Relaxed structures: NbWTi2O8

Biaxial strain was applied to NbWTi2O8 in the (010) plane. Positive strain is tensile. Indices refer to the conventional cell of the ordered crystal (P2/m). The atoms and the rest of the lattice relaxed, so that the only stress is the imposed one.

NbWTi2O8 (P2/m), -2% biaxial strain in the (010) plane, relaxed in PBEsol (Quantum ESPRESSO):
{"group": "P2/m", "cell": {"a": 4.657, "b": 2.946, "c": 9.319, "beta": 91.69}, "sites": [["Nb", "1g", 0.5, 0, 0.5], ["O", "2m", 0.1969, 0, 0.346], ["O", "2m", 0.1999, 0, 0.8517], ["O", "2n", 0.2919, 0.5, 0.1027], ["O", "2n", 0.2928, 0.5, 0.604], ["Ti", "2n", 0.0002, 0.5, 0.2502], ["W", "1d", 0.5, 0, 0]]}

NbWTi2O8 (P2/m), -1% biaxial strain in the (010) plane, relaxed in PBEsol (Quantum ESPRESSO):
{"group": "P2/m", "cell": {"a": 4.704, "b": 2.916, "c": 9.414, "beta": 91.69}, "sites": [["Nb", "1g", 0.5, 0, 0.5], ["O", "2m", 0.1981, 0, 0.3465], ["O", "2m", 0.2014, 0, 0.8526], ["O", "2n", 0.2912, 0.5, 0.1031], ["O", "2n", 0.2914, 0.5, 0.6049], ["Ti", "2n", 0.0006, 0.5, 0.7497], ["W", "1d", 0.5, 0, 0]]}

NbWTi2O8 (P2/m), +1% biaxial strain in the (010) plane, relaxed in PBEsol (Quantum ESPRESSO):
{"group": "P2/m", "cell": {"a": 4.799, "b": 2.866, "c": 9.604, "beta": 91.69}, "sites": [["Nb", "1g", 0.5, 0, 0.5], ["O", "2m", 0.1988, 0, 0.3474], ["O", "2m", 0.2047, 0, 0.8537], ["O", "2n", 0.2904, 0.5, 0.1033], ["O", "2n", 0.2911, 0.5, 0.6054], ["Ti", "2n", 0.0017, 0.5, 0.7498], ["W", "1d", 0.5, 0, 0]]}

NbWTi2O8 (P2/m), +2% biaxial strain in the (010) plane, relaxed in PBEsol (Quantum ESPRESSO):
{"group": "P2/m", "cell": {"a": 4.847, "b": 2.846, "c": 9.699, "beta": 91.69}, "sites": [["Nb", "1g", 0.5, 0, 0.5], ["O", "2m", 0.1986, 0, 0.3477], ["O", "2m", 0.2062, 0, 0.8541], ["O", "2n", 0.2903, 0.5, 0.1032], ["O", "2n", 0.2916, 0.5, 0.6053], ["Ti", "2n", 0.0022, 0.5, 0.7498], ["W", "1d", 0.5, 0, 0]]}

NbWTi2O8 (P2/m), +2% biaxial strain in the (010) plane, other dimensions held, relaxed in PBEsol (Quantum ESPRESSO):
{"group": "P2/m", "cell": {"a": 4.847, "b": 2.889, "c": 9.699, "beta": 91.69}, "sites": [["Nb", "1g", 0.5, 0, 0.5], ["O", "2m", 0.1972, 0, 0.3471], ["O", "2m", 0.2054, 0, 0.8538], ["O", "2n", 0.2922, 0.5, 0.1023], ["O", "2n", 0.293, 0.5, 0.6047], ["Ti", "2n", 0.0022, 0.5, 0.7498], ["W", "1d", 0.5, 0, 0]]}
